Mn4Ni5 (I4/mmm)

This crystal was modelled from Fe4Ni5 (I4/mmm) by replacing Fe by Mn.

We optimised the atoms and lattice with plane-wave r2SCAN, keeping the symmetry. For comparison we relaxed it with the hybrid HSE06 and PBEsol.

Computing times, on virtual CPUs of a shared AMD EPYC server
Method | k-points | One run
r2SCAN | 9×9×9 | 2.4 min on 1 CPU
PBEsol | 9×9×9 | 1.8 min on 1 CPU
r2SCAN+rVV10 | 9×9×9 | 1.8 min on 1 CPU
HSE06 | 9×9×9 | 2.3 min on 16 CPUs
PBEsol+DMFT (w2dynamics) | 10×10×10 | not given
One run is the wall time to compute the 9-atom cell from scratch, at fixed geometry with those k-points, plus any analysis of its bands, orbitals and charges, which differs between methods. DMFT's k-points and times are for primitive cells, which can have fewer atoms, and one run covers its bands and all the iterations of its loop.

r2SCAN tends to overstate a metal's moments. The formation energy's elemental references include antiferromagnetic fcc Mn. HSE06 tends to make a metal's bands too wide and its moments too large, so a GGA is often nearer to measurement. The density of states is a broadened average over interpolated bands, and can be 20% or more from the value at the Fermi level itself. Bulk Mn4Ni5 was computed with parallel spins. At its relaxed geometry under PBEsol, the lower of two antiparallel starts ends about 65 meV per magnetic atom lower, so the moment, gap and stability given are not the ground state's. That test may not hold for r2SCAN, which finds much larger moments.

data_Mn4Ni5
_symmetry_space_group_name_H-M 'I4/mmm'
_symmetry_Int_Tables_number 139
_cell_length_a 7.722
_cell_length_b 7.722
_cell_length_c 3.687
_cell_angle_alpha 90
_cell_angle_beta 90
_cell_angle_gamma 90
loop_
_atom_site_label
_atom_site_fract_x
_atom_site_fract_y
_atom_site_fract_z
Mn1 0 0.3098 0
Ni1 0 0 0
Ni2 0.3354 0.3354 0

Property | r2SCAN | HSE06 | PBEsol
Formation energy (eV/atom) | −0.147 | −0.185 | 0.040
Spin moment per atom (μB) | 2.02 | 2.20 | 1.59
Volume per atom (Å³) | 12.21 | 12.98 | 11.17
Bulk modulus (GPa) | 130 | n/a | 196
Density of states at E_F (states/eV per atom) | 0.60 | 0.30 | 0.95
Shear modulus (GPa) | 70 | n/a | 95

It has no band gap in r2SCAN, and the states at the Fermi level are mainly Ni d and Mn d. It has none in HSE06 either. Dynamical mean-field theory (PBEsol+DMFT in w2dynamics; U = 6 eV and J = 0.76 eV on Mn d; U = 8.5 eV and J = 0.93 eV on Ni d) describes the paramagnet at 600 K. Such results depend on U and J. The paramagnet is a bad metal, in which d electrons of Mn scatter too strongly to form quasiparticles, so it has no mass enhancement. It has unscreened d moments of up to 3.6 μB.

At 0 K, PBEsol finds no imaginary vibration at the zone centre.